Relaxed structures: NbOBrI2

One point defect at a time was put into NbOBrI2: Br vacancy; Nb vacancy; Nb-on-I antisite (1-fold site). The perfect cell has 30 atoms. Its lattice was held, and the atoms relaxed.

A neutral Br vacancy in NbOBrI2 (C2/m), 30-atom cell, spin-polarized, relaxed in r2SCAN+rVV10:
29
Lattice="7.0334 -5.7703 0.2297 7.0334 5.7703 0.2297 -5.9904 0 10.5888" pbc="T T T"
I 5.229 -1.909 0.735
I 5.229 1.909 0.735
I 11.966 0 0.845
Nb 0.134 0 1.86
O 7.577 -3.898 2.26
O 7.586 0 2.295
O 7.577 3.898 2.26
Nb 7.626 -1.939 2.401
Nb 7.626 1.939 2.401
Br 9.858 -1.945 3.41
Br 9.858 1.945 3.41
I -1.033 0 4.299
I 6.049 -1.924 4.539
I 6.049 1.924 4.539
I 2.048 -1.926 6.514
I 2.048 1.926 6.514
I 9.048 0 6.707
Br -1.74 -1.933 7.684
Br -1.74 1.933 7.684
Br 5.379 0 7.81
Nb 0.497 -1.924 8.672
Nb 0.497 1.924 8.672
O 0.558 0 8.812
O 0.573 -3.844 8.859
Nb 7.598 0 8.946
O 0.573 3.844 8.859
I -4.11 0 10.131
I 2.876 -1.93 10.357
I 2.876 1.93 10.357

A neutral Br vacancy in NbOBrI2 (C2/m), 30-atom cell, spin-polarized, relaxed in rVV10:
29
Lattice="7.0024 -5.8302 0.2381 7.0024 5.8302 0.2381 -5.9526 0 10.6232" pbc="T T T"
I 5.168 -1.922 0.76
I 5.168 1.922 0.76
I 11.857 0 0.901
Nb 0.139 0 1.842
O 7.548 -3.947 2.268
O 7.571 0 2.325
O 7.548 3.947 2.268
Nb 7.603 -1.957 2.425
Nb 7.603 1.957 2.425
Br 9.856 -1.979 3.476
Br 9.856 1.979 3.476
I -0.97 0 4.339
I 6.01 -1.935 4.597
I 6.01 1.935 4.597
I 2.055 -1.946 6.496
I 2.055 1.946 6.496
I 9.037 0 6.725
Br -1.77 -1.958 7.674
Br -1.77 1.958 7.674
Br 5.326 0 7.828
Nb 0.492 -1.945 8.687
Nb 0.492 1.945 8.687
O 0.551 0 8.828
O 0.573 -3.88 8.899
O 0.573 3.88 8.899
Nb 7.574 0 9.016
I -4.013 0 10.173
I 2.909 -1.951 10.387
I 2.909 1.951 10.387

A neutral Nb-on-I antisite (1-fold site) in NbOBrI2 (C2/m), 30-atom cell, relaxed in r2SCAN+rVV10:
30
Lattice="7.0334 -5.7703 0.2297 7.0334 5.7703 0.2297 -5.9904 0 10.5888" pbc="T T T"
I 4.981 -1.923 0.704
I 4.912 1.895 0.907
I 11.946 0.028 1.137
Nb 0.556 0.013 1.411
Nb 7.589 1.91 1.641
O 7.392 3.847 1.843
O 7.478 -3.837 1.869
O 7.478 -0.009 1.869
Nb 7.233 -1.923 2.301
Br 2.422 -0.037 3.108
Br 9.455 1.96 3.338
Br 9.595 -1.923 3.549
I 5.828 -3.696 4.432
I 5.828 -0.151 4.432
Nb 7.754 -1.923 5.208
I 1.876 1.888 6.517
I 2.24 -1.923 6.625
I 8.909 0.036 6.747
Br -1.542 -1.923 7.475
Br -1.66 1.992 7.819
Br 5.373 -0.069 8.049
Nb 0.601 -1.923 8.702
O 0.585 -3.819 9.036
O 0.585 -0.028 9.036
Nb 0.475 1.92 9.23
O 0.618 3.847 9.163
Nb 7.508 0.003 9.46
I -3.884 0.013 9.835
I 3.15 1.911 10.064
I 2.9 -1.923 10.444

A neutral Nb-on-I antisite (1-fold site) in NbOBrI2 (C2/m), 30-atom cell, relaxed in rVV10:
30
Lattice="7.0024 -5.8302 0.2381 7.0024 5.8302 0.2381 -5.9526 0 10.6232" pbc="T T T"
I 4.936 -1.943 0.731
I 4.859 1.912 0.934
I 11.862 0.031 1.172
Nb 0.565 0.012 1.455
Nb 7.567 1.931 1.693
O 7.475 -3.88 1.897
O 7.475 -0.007 1.897
O 7.364 3.887 1.892
Nb 7.23 -1.943 2.32
Br 2.439 -0.052 3.185
Br 9.441 1.996 3.423
Br 9.645 -1.943 3.567
I 5.809 -3.738 4.49
I 5.809 -0.149 4.49
Nb 7.774 -1.943 5.251
I 1.942 1.889 6.541
I 2.216 -1.943 6.587
I 8.944 0.054 6.779
Br -1.6 -1.943 7.46
Br -1.704 2.01 7.811
Br 5.298 -0.067 8.049
Nb 0.576 -1.943 8.702
O 0.558 -3.862 9.042
O 0.558 -0.025 9.042
Nb 0.459 1.938 9.243
O 0.59 3.887 9.177
Nb 7.461 0.005 9.481
I -3.84 0.004 9.869
I 3.162 1.939 10.108
I 2.918 -1.943 10.44
